Relaxed structures: Co3Ni2Cu

The amount of Fe in Co3Ni2Cu was varied, by putting it in place of one Co atom (next to 9 Co and 3 Ni) in cells of 24 and 12 atoms. In each cell the atoms and the lattice relaxed.

Co3Ni2Cu (P-3m1), spin-polarized, relaxed in PW91 (VASP):
{"group": "P-3m1", "cell": {"a": 2.496, "c": 12.279}, "sites": [["Co", "1b", 0, 0, 0.5], ["Co", "2d", "1/3", "2/3", 0.6642], ["Cu", "1a", 0, 0, 0], ["Ni", "2d", "1/3", "2/3", 0.1712]]}

Co3Ni2Cu (P-3m1), spin-polarized, relaxed in WC (SIESTA):
{"group": "P-3m1", "cell": {"a": 2.464, "c": 12.085}, "sites": [["Co", "1b", 0, 0, 0.5], ["Co", "2d", "1/3", "2/3", 0.6648], ["Cu", "1a", 0, 0, 0], ["Ni", "2d", "1/3", "2/3", 0.1703]]}

Fe substituting for Co (next to 9 Co and 3 Ni) in Co3Ni2Cu (P-3m1), 16.7% Fe, spin-polarized, relaxed in PBE (Quantum ESPRESSO):
12
Lattice="2.5003 0 0 -1.2501 2.1653 0 0 0 24.6095" pbc="T T T"
Ni 0 1.444 2.075
Co 1.25 0.722 4.104
Co 0 0 6.094
Fe 0 1.444 8.198
Ni 1.25 0.722 10.23
Cu 0 0 12.338
Ni 0 1.444 14.433
Co 1.25 0.722 16.45
Co 0 0 18.466
Co 0 1.444 20.483
Ni 1.25 0.722 22.499
Cu 0 0 24.592

Fe substituting for Co (next to 9 Co and 3 Ni) in Co3Ni2Cu (P-3m1), 16.7% Fe, spin-polarized, relaxed in PW91 (VASP):
12
Lattice="2.5 0 0 -1.25 2.1651 0 0 0 24.6315" pbc="T T T"
Ni 0 1.443 2.085
Co 1.25 0.722 4.114
Co 0 0 6.101
Fe 0 1.443 8.199
Ni 1.25 0.722 10.234
Cu 0 0 12.346
Ni 0 1.443 14.447
Co 1.25 0.722 16.466
Co 0 0 18.481
Co 0 1.443 20.497
Ni 1.25 0.722 22.517
Cu 0 0 24.618

Fe substituting for Co (next to 9 Co and 3 Ni) in Co3Ni2Cu (P-3m1), 16.7% Fe, spin-polarized, relaxed in WC (SIESTA):
12
Lattice="2.4684 0 0 -1.2342 2.1377 0 0 0 24.2292" pbc="T T T"
Ni 0 1.425 2.041
Co 1.234 0.713 4.04
Co 0 0 6.001
Fe 0 1.425 8.073
Ni 1.234 0.713 10.077
Cu 0 0 12.146
Ni 0 1.425 14.201
Co 1.234 0.713 16.19
Co 0 0 18.178
Co 0 1.425 20.168
Ni 1.234 0.713 22.159
Cu 0 0 24.216
